Crystal record: Hf2Ir5Mn (Amm2)

Hf2Ir5Mn was modelled from Ta2Ir5Co (Amm2) by replacing Co by Mn, then replacing Ta by Hf.

We optimised the atoms and lattice with plane-wave r2SCAN in VASP, keeping the symmetry. We then ran BEEF-vdW (VASP) on the result. For comparison we relaxed it with PBEsol (VASP) and the machine-learned potential PET-OMat-S.

Computing times, on virtual CPUs of a shared Intel Xeon server
Method | k-points | One run
r2SCAN (VASP) | 9×8×8 | not given
r2SCAN (GPAW) | 9×8×8 | 8.6 min on 8 CPUs
PBEsol (VASP) | 9×8×8 | not given
BEEF-vdW (VASP) | 9×8×8 | not given
rSCAN (VASP) | 9×8×8 | not given
PET-OMat-S | n/a | under 1 s on 1 CPU
PBEsol+DMFT (w2dynamics) | 8×8×8 | not given
One run is the wall time to compute the 8-atom cell from scratch, at fixed geometry with those k-points, plus any analysis of its bands, orbitals and charges, which differs between methods. DMFT's k-points and times are for primitive cells, which can have fewer atoms, and one run covers its bands and all the iterations of its loop.

r2SCAN tends to overstate a metal's moments. The formation energy's elemental references include antiferromagnetic fcc Mn. BEEF-vdW is a GGA with nonlocal correlation for dispersion forces, fitted with surface chemistry in mind. The density of states is a broadened average over interpolated bands, and can be 20% or more from the value at the Fermi level itself. The spins were started parallel, and another order may lie lower.

The crystal is orthorhombic, Amm2 (No. 38), with a = 4.517 Å, b = 5.711 Å, c = 9.606 Å. Its sites are Mn 2a (0, 0, 0.485); Hf 2a (0, 0, 0.995), 2b (1/2, 0, 0.677); Ir 2b (1/2, 0, 0.174), 4d (0, 0.243, 0.248), 4e (1/2, 0.241, 0.422).

Property | r2SCAN | PBEsol | PET-OMat-S | BEEF-vdW
Formation energy (eV/atom) | −0.783 | −0.654 | −0.679 | n/a
Spin moment per atom (μB) | 0.45 | 0.39 | n/a | 0.42
Volume per atom (Å³) | 15.49 | 15.09 | 15.60 | n/a
Bulk modulus (GPa) | n/a | n/a | 222 | n/a
Density of states at E_F (states/eV per atom) | 0.61 | 0.73 | n/a | 0.70

It has no band gap in r2SCAN. Dynamical mean-field theory (PBEsol+DMFT in w2dynamics; U = 6 eV and J = 0.76 eV on Mn d) describes the paramagnet at 600 K. Such results depend on U and J. The paramagnet is a metal whose carriers scatter off the localised d electrons of Mn, so no mass enhancement is given. It has unscreened d moments of up to 3.3 μB.

At 0 K, PET-OMat-S finds no imaginary vibration in a supercell of 64 atoms.